Relaxed structures: Sc5Sb4Bi

One point defect at a time was put into Sc5Sb4Bi: Sc vacancy (site 1 of 3); Sc vacancy (site 2 of 3); Sc interstitial. The perfect cell has 30 atoms. Its lattice was held, and the atoms relaxed.

Sc5Sb4Bi (Immm), relaxed in PBEsol:
{"group": "Immm", "cell": {"a": 4.124, "b": 5.828, "c": 20.623}, "sites": [["Bi", "2d", 0, 0.5, 0], ["Sb", "4j", 0, 0.5, 0.2014], ["Sb", "4j", 0, 0.5, 0.4001], ["Sc", "2a", 0, 0, 0], ["Sc", "4i", 0, 0, 0.1993], ["Sc", "4i", 0, 0, 0.3969]]}

A neutral Sc vacancy (site 1 of 3) in Sc5Sb4Bi (Immm), 30-atom cell, relaxed in r2SCAN:
{"group": "C2/m", "cell": {"a": 7.234, "b": 20.902, "c": 10.229, "beta": 90.03}, "sites": [["Bi", "2c", 0, 0, 0.5], ["Bi", "4i", 0.1809, 0.5, 0.1595], ["Sb", "4h", 0, 0.2009, 0.5], ["Sb", "4h", 0, 0.4008, 0.5], ["Sb", "8j", 0.1668, 0.2987, 0.1663], ["Sb", "8j", 0.1676, 0.0997, 0.1664], ["Sc", "4g", 0, 0.1977, 0], ["Sc", "4g", 0, 0.3985, 0], ["Sc", "4i", 0.1648, 0.5, 0.6711], ["Sc", "8j", 0.1646, 0.1022, 0.6704], ["Sc", "8j", 0.1661, 0.301, 0.6668]]}

A neutral Sc vacancy (site 1 of 3) in Sc5Sb4Bi (Immm), 30-atom cell, relaxed in PBEsol:
{"group": "C2/m", "cell": {"a": 7.139, "b": 20.623, "c": 10.099, "beta": 90.03}, "sites": [["Bi", "2c", 0, 0, 0.5], ["Bi", "4i", 0.1895, 0.5, 0.8447], ["Sb", "4h", 0, 0.2019, 0.5], ["Sb", "4h", 0, 0.4008, 0.5], ["Sb", "8j", 0.1649, 0.0976, 0.8365], ["Sb", "8j", 0.1666, 0.2984, 0.8336], ["Sc", "4g", 0, 0.198, 0], ["Sc", "4g", 0, 0.3977, 0], ["Sc", "4i", 0.1614, 0.5, 0.3289], ["Sc", "8j", 0.1644, 0.1029, 0.3305], ["Sc", "8j", 0.1672, 0.3017, 0.3322]]}

A neutral Sc vacancy (site 2 of 3) in Sc5Sb4Bi (Immm), 30-atom cell, relaxed in r2SCAN:
29
Lattice="4.1754 5.9078 0 -8.3507 5.9078 0 -2.0877 -2.9539 10.4509" pbc="T T T"
Sc -0.003 0.003 0.009
Sc -4.172 5.904 0.009
Sc 0 5.908 0.045
Bi -4.175 8.862 0.002
Sb -6.263 5.908 2.092
Sb -2.082 5.909 2.091
Sb 2.082 5.907 2.091
Sc -2.088 2.954 2.2
Sc 2.058 2.981 2.176
Sc -2.058 8.834 2.176
Sc -0.037 0.01 4.171
Sb -4.175 2.944 4.207
Sb 0 2.964 4.207
Sc -4.138 5.898 4.171
Sb -4.175 8.862 4.202
Sb -2.096 -0.002 6.239
Sc -2.088 2.954 6.242
Sb -6.263 5.908 6.244
Sb -2.079 5.909 6.239
Sc -6.237 2.928 6.262
Sc 2.061 2.98 6.262
Sc -4.175 0 8.248
Sc -0.007 0.003 8.285
Sc -4.168 5.905 8.285
Sb -8.351 2.954 8.361
Sb -4.169 2.954 8.368
Sb -0.006 2.954 8.368
Bi -6.256 0 10.447
Bi -2.095 0 10.447

A neutral Sc vacancy (site 2 of 3) in Sc5Sb4Bi (Immm), 30-atom cell, relaxed in PBEsol:
29
Lattice="4.1236 5.828 0 -8.2473 5.828 0 -2.0618 -2.914 10.3117" pbc="T T T"
Sc -4.104 5.825 0.024
Sc 0 5.828 0.037
Sc 4.104 5.831 0.024
Sc 2.042 2.934 2.144
Sb -6.185 5.828 2.062
Sb -2.016 5.828 2.106
Sb 2.016 5.828 2.106
Sc -2.042 8.722 2.144
Sc -2.062 2.914 2.17
Sc -0.026 0.023 4.113
Sc -4.098 5.805 4.113
Sb -4.127 2.85 4.155
Sb 0.004 2.978 4.155
Sb -4.124 8.742 4.151
Sb -2.11 -0.001 6.107
Sb -2.014 5.829 6.107
Sc -6.168 2.894 6.19
Sc -2.062 2.914 6.167
Sc 2.045 2.934 6.19
Sb -6.185 5.828 6.156
Sc -4.124 0 8.14
Sc -0.025 0.002 8.153
Sc -4.099 5.826 8.153
Sb -8.247 2.914 8.271
Sb -4.117 2.917 8.26
Sb -0.006 2.911 8.26
Bi -6.177 0.002 10.307
Bi -2.07 -0.002 10.307
Bi -6.185 5.828 10.294

A neutral Sc interstitial in Sc5Sb4Bi (Immm), 30-atom cell, relaxed in r2SCAN:
31
Lattice="4.1754 5.9078 0 -8.3507 5.9078 0 -2.0877 -2.9539 10.4509" pbc="T T T"
Sc -2.086 1.488 0
Bi 0.19 2.934 0
Sc -8.053 5.701 0
Sc -0.34 5.75 0
Sc -4.172 5.91 0
Bi -4.197 8.796 0
Bi -0.137 8.895 0
Sb -6.207 5.91 2.13
Sb 2.075 5.854 2.167
Sb -2.147 5.986 2.154
Sc -6.198 8.816 2.237
Sc -2.147 8.898 2.203
Sc -2.078 3.151 2.442
Sb -4.236 2.948 4.223
Sc -8.298 5.908 4.175
Sc -4.192 5.904 4.201
Sc -0.036 5.907 4.221
Sb -4.171 8.865 4.232
Sb 0.06 2.949 4.263
Sb -2.027 -0.005 6.188
Sc -2.124 2.953 6.23
Sb -6.259 5.911 6.219
Sb -2.148 5.902 6.228
Sc -6.28 2.95 6.25
Sc -6.21 8.862 6.276
Sc -4.166 0.197 8.009
Sc -8.286 5.862 8.214
Sc -4.235 5.944 8.248
Sb -0.013 2.9 8.284
Sb -8.295 2.956 8.321
Sb -4.235 3.032 8.297

A neutral Sc interstitial in Sc5Sb4Bi (Immm), 30-atom cell, relaxed in PBEsol:
31
Lattice="4.1236 5.828 0 -8.2473 5.828 0 -2.0618 -2.914 10.3117" pbc="T T T"
Sc -2.054 1.495 0
Bi 0.231 2.892 0
Sc -0.314 5.672 0
Sc -4.106 5.815 0
Bi -4.161 8.667 0
Bi -0.165 8.77 0
Sc -3.856 11.454 0
Sb -6.124 5.835 2.093
Sb 2.039 5.772 2.138
Sb -2.116 5.919 2.125
Sc -6.115 8.696 2.232
Sc -2.139 8.791 2.179
Sc -2.044 3.11 2.403
Sc -8.193 5.824 4.1
Sc -4.135 5.819 4.139
Sb -4.19 2.904 4.16
Sb 0.063 2.904 4.221
Sc -0.045 5.823 4.17
Sb -4.117 8.741 4.196
Sb -1.999 -0.01 6.091
Sc -2.107 2.909 6.142
Sb -6.179 5.827 6.116
Sc -6.197 2.905 6.173
Sb -2.128 5.818 6.152
Sc -6.131 8.738 6.212
Sc -4.106 0.196 7.909
Sc -8.177 5.782 8.079
Sc -4.201 5.877 8.132
Sb -8.186 2.921 8.219
Sb -0.023 2.858 8.174
Sb -4.178 3.005 8.186
